Relaxed structures: KAsF6

A uniaxial stress strained KAsF6 along [11-20]. Positive strain is tensile. The atoms and the rest of the lattice relaxed, so that the only stress is the imposed one.

KAsF6 (R-3), relaxed in PBE (VASP):
{"group": "R-3", "cell": {"a": 7.597, "c": 7.402}, "sites": [["As", "3a", 0, 0, 0], ["F", "18f", 0.0902, 0.8726, 0.1406], ["K", "3b", 0, 0, 0.5]]}

KAsF6 (R-3), relaxed in PBE+D3 (GPAW):
{"group": "R-3", "cell": {"a": 7.351, "c": 7.297}, "sites": [["As", "3a", 0, 0, 0], ["F", "18f", 0.0677, 0.8472, 0.1425], ["K", "3b", 0, 0, 0.5]]}

KAsF6 (R-3), -3% uniaxial strain along [11-20], relaxed in PBE (VASP):
{"group": "P-1", "cell": {"a": 5.008, "b": 5.008, "c": 5.073, "alpha": 99.31, "beta": 99.48, "gamma": 94.7}, "sites": [["As", "1a", 0, 0, 0], ["F", "2i", 0.0852, 0.7698, 0.7295], ["F", "2i", 0.222, 0.2665, 0.9351], ["F", "2i", 0.2733, 0.9167, 0.232], ["K", "1h", 0.5, 0.5, 0.5]]}

KAsF6 (R-3), -1.5% uniaxial strain along [11-20], relaxed in PBE (VASP):
{"group": "P-1", "cell": {"a": 5.014, "b": 5.015, "c": 5.048, "alpha": 98.56, "beta": 98.6, "gamma": 96.48}, "sites": [["As", "1a", 0, 0, 0], ["F", "2i", 0.0811, 0.7691, 0.7309], ["F", "2i", 0.2276, 0.2672, 0.9284], ["F", "2i", 0.27, 0.9194, 0.2316], ["K", "1h", 0.5, 0.5, 0.5]]}

KAsF6 (R-3), +1.5% uniaxial strain along [11-20], relaxed in PBE (VASP):
{"group": "P-1", "cell": {"a": 5.024, "b": 5.054, "c": 5.056, "alpha": 99.36, "beta": 97.65, "gamma": 97.54}, "sites": [["As", "1a", 0, 0, 0], ["F", "2i", 0.0817, 0.7309, 0.7674], ["F", "2i", 0.2294, 0.9262, 0.2671], ["F", "2i", 0.2675, 0.23, 0.9274], ["K", "1h", 0.5, 0.5, 0.5]]}

KAsF6 (R-3), +3% uniaxial strain along [11-20], relaxed in PBE (VASP):
{"group": "P-1", "cell": {"a": 5.021, "b": 5.08, "c": 5.086, "alpha": 100.62, "beta": 97.46, "gamma": 97.13}, "sites": [["As", "1a", 0, 0, 0], ["F", "2i", 0.0851, 0.7306, 0.7651], ["F", "2i", 0.2291, 0.9291, 0.2654], ["F", "2i", 0.266, 0.2298, 0.9315], ["K", "1h", 0.5, 0.5, 0.5]]}

KAsF6 (R-3), +3% uniaxial strain along [11-20], relaxed in PBE+D3 (GPAW):
{"group": "P-1", "cell": {"a": 4.89, "b": 4.939, "c": 4.955, "alpha": 99.87, "beta": 96.85, "gamma": 96.94}, "sites": [["As", "1a", 0, 0, 0], ["F", "2i", 0.0801, 0.7041, 0.7816], ["F", "2i", 0.2118, 0.9264, 0.2877], ["F", "2i", 0.2922, 0.2098, 0.9256], ["K", "1h", 0.5, 0.5, 0.5]]}

KAsF6 (R-3), +3% uniaxial strain along [11-20], other dimensions held, relaxed in PBE (VASP):
{"group": "P-1", "cell": {"a": 5.032, "b": 5.118, "c": 5.118, "alpha": 99.67, "beta": 97.86, "gamma": 97.86}, "sites": [["As", "1a", 0, 0, 0], ["F", "2i", 0.0838, 0.7393, 0.7646], ["F", "2i", 0.2345, 0.9293, 0.261], ["F", "2i", 0.2622, 0.2354, 0.9306], ["K", "1h", 0.5, 0.5, 0.5]]}
